Computed properties of Sr2RuSnO6 (P4/mmm)

The starting structure is that of SrRuO3 (Pm-3m), with 1/2 of the Ru replaced by Sn in one ordered arrangement.

Structure relaxed by PBE in a DFT program. Also run on that structure: r2SCAN. Relaxed separately: the machine-learned potential SevenNet-l3i5.

Computing times, on virtual CPUs of a shared Intel Xeon (Granite Rapids) server
Method | k-points | One run
PBE | 8×8×4 | 2 min on 1 CPU
r2SCAN | 8×8×4 | 2.4 min on 2 CPUs
HSE06 | 5×5×2 | 5.1 min on 2 CPUs
SevenNet-l3i5 | n/a | 4 s on 1 CPU
One run is the wall time to compute the 10-atom cell from scratch, at fixed geometry with those k-points, plus any analysis of its bands, orbitals and charges, which differs between methods.

A machine-learned potential finds that this structure, once disturbed, distorts and gains at least 43 meV per atom. The density of states is a broadened average over interpolated bands, and can be 20% or more from the value at the Fermi level itself. Bulk Sr2RuSnO6 was computed with parallel spins. At its relaxed geometry under PBE, the lower of two antiparallel starts ends within 15 meV per magnetic atom, so the true order is left open.

Property | PBE | SevenNet-l3i5 | r2SCAN
Formation energy (eV/atom) | −1.927 | −1.930 | n/a
Spin moment per atom (μB) | 0.19 | n/a | 0.20
Volume per atom (Å³) | 13.18 | 13.33 | n/a
Bulk modulus (GPa) | n/a | 153 | n/a
Density of states at E_F (states/eV per atom) | 0.30 | n/a | 0.20

It has no band gap in PBE.

At 0 K, SevenNet-l3i5 finds it unstable, with imaginary vibration in a supercell of 40 atoms (down to 191i cm⁻¹).

{"space_group": "P4/mmm (No. 123)", "abc_angstrom": [4.013, 4.013, 8.182], "angles": [90, 90, 90], "sites": [["O", "2f", 0, 0.5, 0], ["O", "2g", 0, 0, 0.2458], ["O", "2e", 0, 0.5, 0.5], ["Sr", "2h", 0.5, 0.5, 0.2414], ["Ru", "1a", 0, 0, 0], ["Sn", "1b", 0, 0, 0.5]]}